Computed properties of CdSn3Zn2O6 (Cmm2)

This crystal was built from MgSn3Zn2O6 (Cmm2; itself made from SnO by substitution) by replacing Mg by Cd.

How was it computed?
r2SCAN+D3(BJ): meta-GGA DFT (VASP), gave the structure
rev-vdW-DF2: plane-wave DFT (VASP), relaxed for itself

Computing times, on virtual CPUs of a shared Intel Xeon server
Method | k-points | One run
r2SCAN+D3(BJ) (VASP) | 6×6×7 | not given
r2SCAN+D3(BJ) (GPAW) | 6×6×7 | 20 min on 8 CPUs
rev-vdW-DF2 (VASP) | 6×6×7 | not given
HSE06+D3(BJ) (VASP) | 3×3×4 | not given
One run is the wall time to compute the 12-atom cell from scratch, at fixed geometry with those k-points, plus any analysis of its bands, orbitals and charges, which differs between methods.

A machine-learned potential finds that this structure, once disturbed, distorts and gains at least 172 meV per atom. The density of states is a broadened average over interpolated bands, and can be 20% or more from the value at the Fermi level itself.

Where are the atoms?
data_CdSn3Zn2O6
_symmetry_space_group_name_H-M 'Cmm2'
_symmetry_Int_Tables_number 35
_cell_length_a 5.453
_cell_length_b 16.474
_cell_length_c 4.517
_cell_angle_alpha 90
_cell_angle_beta 90
_cell_angle_gamma 90
loop_
_atom_site_label
_atom_site_fract_x
_atom_site_fract_y
_atom_site_fract_z
O1 0.2408 0.0858 0.9744
O2 0.25 0.25 0.9864
Cd1 0 0.5 0.1984
Zn1 0 0.3327 0.8696
Sn1 0 0.1672 0.2229
Sn2 0 0 0.746

What does the calculation predict?
Method | Formation energy (eV/atom) | Volume per atom (Å³) | Density of states within 0.4 eV of E_F (states/eV per atom)
r2SCAN+D3(BJ) | −1.225 | 16.91 | 0.11
rev-vdW-DF2 | −1.210 | 17.58 | n/a

It has no band gap in r2SCAN+D3(BJ), and the states at the Fermi level are mainly O p, Sn s and Sn p.